Relaxed structures: InAl2Sb3

One point defect at a time was put into InAl2Sb3: Al vacancy (site 2 of 2); Sb-on-In antisite. The perfect cell has 24 atoms. Its lattice was held, and the atoms relaxed.

A neutral Al vacancy (site 2 of 2) in InAl2Sb3 (P3m1), 24-atom cell, relaxed in LDA (VASP):
{"group": "P3m1", "cell": {"a": 8.824, "c": 10.802}, "sites": [["Al", "1b", "1/3", "2/3", 0.9995], ["Al", "3d", 0.0039, 0.5019, 0.6527], ["Al", "3d", 0.3282, 0.1641, 0.9874], ["In", "1c", "2/3", "1/3", 0.3339], ["In", "3d", 0.1304, 0.2608, 0.341], ["Sb", "1a", 0, 0, 0.5981], ["Sb", "1b", "1/3", "2/3", 0.7456], ["Sb", "1c", "2/3", "1/3", 0.0617], ["Sb", "3d", 0.0161, 0.5081, 0.4058], ["Sb", "3d", 0.1645, 0.3291, 0.0738], ["Sb", "3d", 0.3361, 0.1681, 0.7357]]}

A neutral Sb-on-In antisite in InAl2Sb3 (P3m1), 24-atom cell, relaxed in LDA (VASP):
24
Lattice="4.412 -7.6419 0 -8.8241 0 0 0 0 -10.8023" pbc="T T T"
Al -0.015 -7.637 -10.792
Al -4.426 -7.61 -10.705
Al -6.61 -3.828 -10.706
Al -2.24 -3.827 -10.706
Sb -0.015 -7.638 -8.158
Sb -4.427 -7.598 -8.062
Sb -6.599 -3.835 -8.062
Sb -2.254 -3.835 -8.063
Al -0.015 -5.097 -7.332
Al -6.628 -1.266 -7.33
Al -2.226 -1.265 -7.331
Al -4.427 -5.089 -7.168
Sb -0.013 -5.168 -4.701
Sb -6.572 -1.234 -4.697
Sb -2.286 -1.23 -4.699
Sb -4.424 -5.088 -4.554
In -2.223 -6.363 -3.556
In 2.197 -6.361 -3.556
In -4.427 -2.544 -3.556
Sb -0.018 -2.547 -3.526
Sb -2.223 -6.36 -0.78
Sb 2.195 -6.361 -0.779
Sb -4.425 -2.546 -0.78
Sb -0.012 -2.54 -0.474
